Relaxed structures: MoAlB4

In MoAlB4, every Mo atom was replaced by Ta, W or Re. Each began in the structure of MoAlB4, and the atoms and the lattice relaxed within its symmetry.

MoAlB4 (P6/mmm), relaxed in MS-PBEl (VASP):
{"group": "P6/mmm", "cell": {"a": 2.975, "c": 6.803}, "sites": [["Al", "1b", 0, 0, 0.5], ["B", "4h", "1/3", "2/3", 0.2581], ["Mo", "1a", 0, 0, 0]]}

MoAlB4 (P6/mmm), relaxed in HSE12s (our DFT code):
{"group": "P6/mmm", "cell": {"a": 2.952, "c": 6.745}, "sites": [["Al", "1b", 0, 0, 0.5], ["B", "4h", "1/3", "2/3", 0.2591], ["Mo", "1a", 0, 0, 0]]}

TaAlB4 (P6/mmm), relaxed in MS-PBEl (VASP):
{"group": "P6/mmm", "cell": {"a": 2.996, "c": 6.887}, "sites": [["Al", "1b", 0, 0, 0.5], ["B", "4h", "1/3", "2/3", 0.2582], ["Ta", "1a", 0, 0, 0]]}

TaAlB4 (P6/mmm), relaxed in r2SCAN (GPAW):
{"group": "P6/mmm", "cell": {"a": 2.993, "c": 6.83}, "sites": [["Al", "1b", 0, 0, 0.5], ["B", "4h", "1/3", "2/3", 0.2606], ["Ta", "1a", 0, 0, 0]]}

TaAlB4 (P6/mmm), relaxed in HSE06 (our DFT code):
{"group": "P6/mmm", "cell": {"a": 2.989, "c": 6.799}, "sites": [["Al", "1b", 0, 0, 0.5], ["B", "4h", "1/3", "2/3", 0.2601], ["Ta", "1a", 0, 0, 0]]}

TaAlB4 (P6/mmm), relaxed in HSE12s (our DFT code):
{"group": "P6/mmm", "cell": {"a": 2.985, "c": 6.788}, "sites": [["Al", "1b", 0, 0, 0.5], ["B", "4h", "1/3", "2/3", 0.2603], ["Ta", "1a", 0, 0, 0]]}

WAlB4 (P6/mmm), unstable to distortion according to a learned potential, relaxed in MS-PBEl (VASP):
{"group": "P6/mmm", "cell": {"a": 2.969, "c": 6.849}, "sites": [["Al", "1b", 0, 0, 0.5], ["B", "4h", "1/3", "2/3", 0.2574], ["W", "1a", 0, 0, 0]]}

WAlB4 (P6/mmm), unstable to distortion according to a learned potential, relaxed in r2SCAN (GPAW):
{"group": "P6/mmm", "cell": {"a": 2.963, "c": 6.804}, "sites": [["Al", "1b", 0, 0, 0.5], ["B", "4h", "1/3", "2/3", 0.2588], ["W", "1a", 0, 0, 0]]}

WAlB4 (P6/mmm), unstable to distortion according to a learned potential, relaxed in HSE06 (our DFT code):
{"group": "P6/mmm", "cell": {"a": 2.953, "c": 6.814}, "sites": [["Al", "1b", 0, 0, 0.5], ["B", "4h", "1/3", "2/3", 0.2588], ["W", "1a", 0, 0, 0]]}

WAlB4 (P6/mmm), unstable to distortion according to a learned potential, relaxed in HSE12s (our DFT code):
{"group": "P6/mmm", "cell": {"a": 2.948, "c": 6.798}, "sites": [["Al", "1b", 0, 0, 0.5], ["B", "4h", "1/3", "2/3", 0.259], ["W", "1a", 0, 0, 0]]}

ReAlB4 (P6/mmm), relaxed in MS-PBEl (VASP):
{"group": "P6/mmm", "cell": {"a": 2.964, "c": 6.762}, "sites": [["Al", "1b", 0, 0, 0.5], ["B", "4h", "1/3", "2/3", 0.2604], ["Re", "1a", 0, 0, 0]]}

ReAlB4 (P6/mmm), relaxed in r2SCAN (GPAW):
{"group": "P6/mmm", "cell": {"a": 2.959, "c": 6.714}, "sites": [["Al", "1b", 0, 0, 0.5], ["B", "4h", "1/3", "2/3", 0.26], ["Re", "1a", 0, 0, 0]]}

ReAlB4 (P6/mmm), relaxed in HSE06 (our DFT code):
{"group": "P6/mmm", "cell": {"a": 2.952, "c": 6.697}, "sites": [["Al", "1b", 0, 0, 0.5], ["B", "4h", "1/3", "2/3", 0.2603], ["Re", "1a", 0, 0, 0]]}

ReAlB4 (P6/mmm), relaxed in HSE12s (our DFT code):
{"group": "P6/mmm", "cell": {"a": 2.947, "c": 6.678}, "sites": [["Al", "1b", 0, 0, 0.5], ["B", "4h", "1/3", "2/3", 0.2604], ["Re", "1a", 0, 0, 0]]}
